Computed properties of Ag4Sn (I4/m)

The starting structure is a calculated one, made by putting other elements into a structure from the Materials Project or the Crystallography Open Database and relaxing it with the learned potential PET-OMat.

r2SCAN: meta-GGA DFT (our DFT code), gave the structure
PBEsol: plane-wave DFT (our DFT code), relaxed for itself
PET-MAD-S 1.6: machine-learned potential, relaxed for itself

Computing times, on virtual CPUs of a shared AMD EPYC server
Method | k-points | One run
r2SCAN (our DFT code) | 10×10×10 | 69 s on 1 CPU
r2SCAN (VASP) | 10×10×10 | not given
PBEsol (our DFT code) | 10×10×10 | 40 s on 1 CPU
MS-PBEl (VASP) | 10×10×10 | not given
r2SCAN (our DFT code, second run) | 10×10×10 | 40 s on 1 CPU
HSE06 (our DFT code) | 10×10×10 | 50 s on 12 CPUs
HISS (our DFT code) | 10×10×10 | 46 s on 12 CPUs
PET-MAD-S 1.6 | n/a | under 1 s on 1 CPU
One run is the wall time to compute the 5-atom cell from scratch, at fixed geometry with those k-points, plus any analysis of its bands, orbitals and charges, which differs between methods.

The density of states is a broadened average over interpolated bands, and can be 20% or more from the value at the Fermi level itself.

Formation energy (eV/atom): r2SCAN gives 0.024, PBEsol gives −0.033, PET-MAD-S 1.6 gives 0.030
Volume per atom (Å³): r2SCAN gives 18.47, PBEsol gives 17.81, PET-MAD-S 1.6 gives 18.69
Bulk modulus (GPa): PBEsol gives 105, PET-MAD-S 1.6 gives 76
Density of states at E_F (states/eV per atom): r2SCAN gives 0.26, PBEsol gives 0.26
Shear modulus (GPa): PBEsol gives 27, PET-MAD-S 1.6 gives 15
Debye temperature from elasticity (K): PBEsol gives 209, PET-MAD-S 1.6 gives 158
Highest phonon at Γ (cm⁻¹): PBEsol gives 143, PET-MAD-S 1.6 gives 130

It has no band gap in r2SCAN. It has none in HSE06 or HISS either.

A sample of this composition has been made, with a cell that fits P63/mmc (quoted by Mahayri et al., 2022).

At 0 K, PBEsol finds no imaginary vibration at the zone centre. In r2SCAN it is unstable against its elements.

The crystal is tetragonal (I4/m). Its primitive cell in POSCAR format:
Ag4Sn
1.0
-3.2924 3.2924 2.13
3.2924 -3.2924 2.13
3.2924 3.2924 -2.13
Ag Sn
4 1
Direct
0.1956 0.3981 0.5937
0.8044 0.6019 0.4063
0.6019 0.1956 0.7975
0.3981 0.8044 0.2025
0 0 0